Relaxed structures: CsPbF3

One point defect at a time was put into CsPbF3: F vacancy; Pb vacancy. The perfect cell has 30 atoms. Its lattice was held, and the atoms relaxed.

CsPbF3 (R3c), relaxed in r2SCAN (VASP):
{"group": "R3c", "cell": {"a": 6.895, "c": 16.058}, "sites": [["Cs", "6a", 0, 0, 0.4996], ["F", "18b", 0.035, 0.461, 0.0076], ["Pb", "6a", 0, 0, 0.2488]]}

A neutral F vacancy in CsPbF3 (R3c), 30-atom cell, spin-polarized, relaxed in r2SCAN (VASP):
29
Lattice="3.4474 5.9711 0 3.4474 -5.9711 0 0 0 -16.058" pbc="T T T"
F 2.992 0.137 -16.009
F 1.985 3.163 -15.983
Cs 6.772 -0.067 -15.884
F 5.061 2.517 -15.946
Pb 3.328 1.915 -14.516
Cs 3.31 -2.049 -13.373
F 1.164 1.085 -13.381
F 5.073 0.532 -13.287
F 3.715 4.095 -13.277
Pb 6.833 -0.042 -11.817
F 3.219 -3.763 -10.836
F 2.137 -0.641 -10.835
Cs 3.631 2.052 -10.517
Pb 3.746 -1.831 -9.447
F 3.96 0.24 -8.075
F 1.805 2.66 -8.104
F 4.827 3.26 -7.905
Cs 0.164 0.091 -7.833
Pb 3.501 2.03 -6.555
F 3.085 4.187 -5.374
Cs 3.441 -1.973 -5.317
F 5.553 1.256 -5.345
F 1.715 0.577 -5.225
Pb 6.856 -0.018 -3.848
F 3.8 -3.818 -2.655
F 1.646 -1.48 -2.684
F 4.722 -0.807 -2.606
Cs 3.379 1.945 -2.529
Pb 3.361 -2.043 -1.204

A neutral F vacancy in CsPbF3 (R3c), 30-atom cell, spin-polarized, relaxed in PBEsol (Quantum ESPRESSO):
29
Lattice="3.4161 5.9169 0 3.4161 -5.9169 0 0 0 -16.1137" pbc="T T T"
F 2.935 0.125 -16.088
F 5.07 2.521 -16.006
F 1.945 3.203 -16.018
Cs 6.715 -0.038 -15.908
Pb 3.296 1.909 -14.594
F 1.18 1.114 -13.452
Cs 3.27 -2.024 -13.382
F 4.973 0.512 -13.327
F 3.681 4.004 -13.28
Pb 6.758 -0.035 -11.876
F 3.133 -3.726 -10.871
F 2.081 -0.627 -10.815
Cs 3.582 2.016 -10.542
Pb 3.674 -1.829 -9.466
F 1.775 2.609 -8.169
F 3.955 0.211 -8.113
F 4.843 3.27 -7.957
Cs 0.153 0.083 -7.847
Pb 3.487 2.023 -6.621
F 5.498 1.296 -5.358
F 3.017 4.131 -5.431
Cs 3.412 -1.947 -5.294
F 1.756 0.58 -5.274
Pb 6.813 -0.025 -3.902
F 1.608 -1.505 -2.728
F 3.797 -3.877 -2.579
F 4.719 -0.784 -2.646
Cs 3.363 1.915 -2.499
Pb 3.34 -2.018 -1.228

A neutral Pb vacancy in CsPbF3 (R3c), 30-atom cell, relaxed in r2SCAN (VASP):
29
Lattice="3.4474 5.9711 0 3.4474 -5.9711 0 0 0 -16.058" pbc="T T T"
F 2.23 -3.296 -15.974
F 5.187 -2.392 -15.974
F 2.926 -0.283 -15.974
Cs 0 0 -15.213
Pb 3.447 1.99 -14.82
F 4.673 0.743 -13.367
F 1.755 1.553 -13.367
F 3.915 3.675 -13.367
Cs 3.447 -1.99 -13.34
Cs 3.447 1.99 -11.089
F 2.994 -3.688 -10.237
F 5.145 -1.534 -10.237
F 2.204 -0.749 -10.237
Pb 3.447 -1.99 -9.156
Cs 0 0 -8.171
F 4.579 -3.208 -7.865
F 1.827 -2.361 -7.865
F 3.936 -0.402 -7.865
Pb 3.447 1.99 -6.802
F 2.145 0.784 -5.461
F 5.143 1.465 -5.461
F 3.054 3.722 -5.461
Cs 3.447 -1.99 -5.081
Pb 0 0 -4.094
F 3.878 -4.135 -2.832
F 1.375 -1.291 -2.832
F 5.09 -0.545 -2.832
Cs 3.447 1.99 -2.623
Pb 3.447 -1.99 -1.305

A neutral Pb vacancy in CsPbF3 (R3c), 30-atom cell, relaxed in PBEsol (Quantum ESPRESSO):
29
Lattice="3.4161 5.9169 0 3.4161 -5.9169 0 0 0 -16.1137" pbc="T T T"
F 2.208 -3.329 -16.062
F 5.195 -2.34 -16.062
F 2.846 -0.248 -16.062
Cs 0 0 -15.168
Pb 3.416 1.972 -14.868
Cs 3.416 -1.972 -13.43
F 4.595 0.683 -13.416
F 1.71 1.596 -13.416
F 3.943 3.638 -13.416
Cs 3.416 1.972 -11.181
F 2.937 -3.662 -10.266
F 5.119 -1.542 -10.266
F 2.192 -0.712 -10.266
Pb 3.416 -1.972 -9.179
Cs 0 0 -8.26
F 4.558 -3.201 -7.904
F 1.781 -2.347 -7.904
F 3.909 -0.369 -7.904
Pb 3.416 1.972 -6.751
F 2.113 0.736 -5.45
F 5.139 1.462 -5.45
F 2.997 3.719 -5.45
Cs 3.416 -1.972 -5.093
Pb 0 0 -4.074
F 3.882 -4.043 -2.869
F 1.39 -1.34 -2.869
F 4.977 -0.533 -2.869
Cs 3.416 1.972 -2.585
Pb 3.416 -1.972 -1.311
